Relaxed structures: Ga6PSb5

One point defect at a time was put into Ga6PSb5: Sb vacancy (site 3 of 5); Ga-on-Sb antisite (site 5 of 5). The perfect cell has 24 atoms. Its lattice was held, and the atoms relaxed.

Ga6PSb5 (P1), relaxed in LDA (VASP):
24
Lattice="-0.0035 -4.1978 6.9005 0.0035 -4.1978 -6.9005 10.8817 2.0989 -0.0056" pbc="T T T"
Sb 2.335 -4.199 -6.019
Ga 9.68 -4.197 -3.698
Ga 2.403 -4.198 -3.413
Ga 6.092 -2.099 -3.416
Sb 1.143 -6.297 -2.565
Sb 4.842 -4.198 -2.566
Sb 1.143 -2.099 -2.565
Sb 8.555 -2.098 -2.62
Ga 8.648 -6.297 0.047
Ga 4.825 -4.197 0.033
Ga 8.648 -2.099 0.047
Ga 4.825 0 0.033
Ga 0.996 -6.298 0.062
Ga 0.996 -2.1 0.062
P 9.65 -4.198 0.824
P 9.65 0 0.824
Sb 6.132 -6.296 0.875
Sb 2.331 -4.199 0.881
Sb 6.132 -2.098 0.875
Ga 9.677 -4.197 3.202
Ga 2.399 -4.198 3.488
Ga 6.089 -2.099 3.484
Sb 4.838 -4.198 4.334
Sb 8.552 -2.098 4.281

A neutral Sb vacancy (site 3 of 5) in Ga6PSb5 (P1), 24-atom cell, relaxed in LDA (VASP):
23
Lattice="-0.0035 -4.1978 6.9005 0.0035 -4.1978 -6.9005 10.8817 2.0989 -0.0056" pbc="T T T"
Sb 2.424 -4.181 -5.92
Ga 9.739 -4.155 -3.681
Ga 5.578 -2.601 -3.385
Ga 3.128 -4.043 -3.283
Sb 8.279 -2.188 -2.684
Sb 1.302 -6.076 -2.592
Sb 1.183 -2.177 -2.612
Ga 4.765 -0.026 -0.225
Ga 1.029 -6.329 0.029
Ga 8.686 -6.323 0.002
Ga 8.658 -2.119 -0.023
Ga 1.038 -2.035 0.015
Ga 4.873 -4.22 0.491
P 9.663 -4.221 0.815
P 9.694 -0.016 0.812
Sb 6.139 -6.453 0.863
Sb 2.285 -4.183 0.904
Sb 6.143 -1.995 0.876
Ga 9.579 -4.276 3.21
Ga 2.343 -4.147 3.54
Ga 5.822 -1.704 3.572
Sb 4.893 -4.22 4.098
Sb 8.496 -2.071 4.234

A neutral Ga-on-Sb antisite (site 5 of 5) in Ga6PSb5 (P1), 24-atom cell, relaxed in LDA (VASP):
24
Lattice="-0.0035 -4.1978 6.9005 0.0035 -4.1978 -6.9005 10.8817 2.0989 -0.0056" pbc="T T T"
Sb 2.318 -4.226 -6
Ga 9.674 -4.2 -3.654
Ga 2.308 -4.034 -3.392
Ga 6.1 -2.083 -3.407
Sb 1.195 -6.299 -2.594
Sb 4.811 -4.186 -2.581
Sb 8.602 -2.049 -2.611
Ga 1.094 -2.089 -2.488
Ga 0.973 -2.103 -0.081
Ga 1.026 -6.298 0.028
Ga 4.809 -4.204 0.028
Ga 4.807 0.005 0.039
Ga 8.666 -6.312 0.053
Ga 8.664 -2.087 0.057
P 9.671 -4.2 0.817
Sb 6.134 -6.293 0.874
Sb 2.32 -4.17 0.894
Sb 6.127 -2.101 0.867
P 9.675 -0.002 0.867
Ga 9.851 -4.2 3.185
Ga 2.302 -4.366 3.499
Ga 6.077 -2.109 3.476
Sb 4.787 -4.199 4.327
Sb 8.589 -2.151 4.287
